Relaxed structures: NaLaTi2O6

A uniaxial stress strained NaLaTi2O6 along [010]. Positive strain is tensile. Indices refer to the conventional cell of the ordered crystal (Amm2). On the cubic axes of the simpler crystal in which Na and La aren't told apart, [010] is of the type <110>. The atoms and the rest of the lattice relaxed, so that the only stress is the imposed one.

NaLaTi2O6 (P4/mmm), -2.4% uniaxial strain along [010], relaxed in PBEsol (GPAW):
{"group": "Amm2", "cell": {"a": 7.857, "b": 5.322, "c": 5.488}, "sites": [["La", "2b", 0.5, 0, 0.0057], ["Na", "2a", 0, 0, 0.0048], ["O", "2a", 0, 0, 0.5061], ["O", "2b", 0.5, 0, 0.5059], ["O", "8f", 0.2677, 0.2499, 0.756], ["Ti", "4c", 0.2398, 0, 0.5057]]}

NaLaTi2O6 (P4/mmm), -1.2% uniaxial strain along [010], relaxed in PBEsol (GPAW):
{"group": "Amm2", "cell": {"a": 7.828, "b": 5.387, "c": 5.47}, "sites": [["La", "2b", 0.5, 0, 0.0057], ["Na", "2a", 0, 0, 0.0048], ["O", "2a", 0, 0, 0.5061], ["O", "2b", 0.5, 0, 0.506], ["O", "8f", 0.2678, 0.2499, 0.756], ["Ti", "4c", 0.2405, 0, 0.5056]]}

NaLaTi2O6 (P4/mmm), +1.2% uniaxial strain along [010], relaxed in PBEsol (GPAW):
{"group": "Amm2", "cell": {"a": 7.776, "b": 5.518, "c": 5.436}, "sites": [["La", "2b", 0.5, 0, 0.0048], ["Na", "2a", 0, 0, 0.0028], ["O", "2a", 0, 0, 0.507], ["O", "2b", 0.5, 0, 0.5071], ["O", "8f", 0.2681, 0.2498, 0.7567], ["Ti", "4c", 0.2417, 0, 0.5047]]}

NaLaTi2O6 (P4/mmm), +2.4% uniaxial strain along [010], relaxed in PBEsol (GPAW):
{"group": "Amm2", "cell": {"a": 7.747, "b": 5.583, "c": 5.428}, "sites": [["La", "2b", 0.5, 0, 0.0003], ["Na", "2a", 0, 0, 0.9911], ["O", "2a", 0, 0, 0.5125], ["O", "2b", 0.5, 0, 0.5135], ["O", "8f", 0.2683, 0.2498, 0.7603], ["Ti", "4c", 0.2423, 0, 0.4995]]}

NaLaTi2O6 (P4/mmm), +2.4% uniaxial strain along [010], other dimensions held, relaxed in PBEsol (GPAW):
{"group": "Amm2", "cell": {"a": 7.802, "b": 5.583, "c": 5.452}, "sites": [["La", "2b", 0.5, 0, 0.9988], ["Na", "2a", 0, 0, 0.988], ["O", "2a", 0, 0, 0.5125], ["O", "2b", 0.5, 0, 0.515], ["O", "8f", 0.2685, 0.2496, 0.7616], ["Ti", "4c", 0.2421, 0, 0.4985]]}
